Relaxed structures: HfSnSe4

The amount of In in a sheet of HfSnSe4 was varied, by putting it in place of one Sn atom in cells of 36 and 24 atoms. In each cell the atoms and the in-plane lattice relaxed.

A sheet of HfSnSe4, relaxed in PBEsol (Quantum ESPRESSO):
6
Lattice="3.6901 0 0 0 6.6647 0 0 0 16.1706" pbc="T T F"
Se 1.845 1.06 6.496
Se 0 4.497 6.502
Hf 0 0 8.085
Sn 1.845 3.332 8.085
Se 0 2.167 9.669
Se 1.845 5.605 9.675

In substituting for Sn in a sheet of HfSnSe4, 16.7% In, relaxed in PBEsol (Quantum ESPRESSO):
36
Lattice="11.1661 6.5923 0 -11.1661 6.5923 0 0 0 16.1706" pbc="T T F"
Se -9.305 7.538 6.43
Se -7.435 4.414 6.509
Se -3.715 4.413 6.505
Se -0.018 4.42 6.5
Se 3.74 4.42 6.5
Se 7.437 4.413 6.505
Se -5.57 7.617 6.476
Se -1.848 7.627 6.512
Se 1.861 7.605 6.502
Se 5.57 7.627 6.512
Se 9.292 7.617 6.476
Se -0.009 11.006 6.509
Hf 0.018 0.046 8.064
Sn -5.584 3.296 8.085
Sn -1.849 3.296 8.085
In 1.861 3.296 8.085
Sn 5.571 3.296 8.085
Hf 0.018 6.546 8.106
Hf 3.704 6.546 8.106
Hf -7.462 6.638 8.064
Hf -3.722 6.592 8.085
Hf 7.444 6.592 8.085
Sn -1.86 9.888 8.085
Sn 1.861 9.888 8.085
Se -0.018 2.173 9.671
Se -9.305 5.58 9.668
Se -5.596 5.557 9.658
Se -1.874 5.568 9.694
Se 1.861 5.646 9.741
Se 5.596 5.568 9.694
Se 9.318 5.557 9.658
Se -7.426 8.765 9.671
Se -3.729 8.771 9.666
Se -0.009 8.771 9.661
Se 3.731 8.771 9.661
Se 7.451 8.771 9.666

In substituting for Sn in a sheet of HfSnSe4, 25% In, relaxed in PBEsol (Quantum ESPRESSO):
24
Lattice="7.4325 6.5927 0 -7.4325 6.5927 0 0 0 16.1706" pbc="T T F"
Se -5.574 7.529 6.437
Se -3.707 4.414 6.523
Se -0.011 4.41 6.49
Se 3.727 4.41 6.49
Se -1.845 7.62 6.493
Se 1.858 7.61 6.494
Se 5.561 7.62 6.493
Se -0.01 11.007 6.523
Hf 0.012 0.052 8.079
Sn -1.841 3.296 8.085
In 1.858 3.296 8.085
Hf 0.012 6.54 8.091
Hf 3.704 6.54 8.091
Hf -3.729 6.645 8.079
Sn -1.875 9.889 8.085
Sn 1.858 9.889 8.085
Se -0.01 8.771 9.648
Se 3.726 8.771 9.648
Se -0.011 2.183 9.681
Se -5.574 5.575 9.677
Se -1.872 5.565 9.678
Se 5.588 5.565 9.678
Se 1.858 5.656 9.734
Se -3.705 8.776 9.681
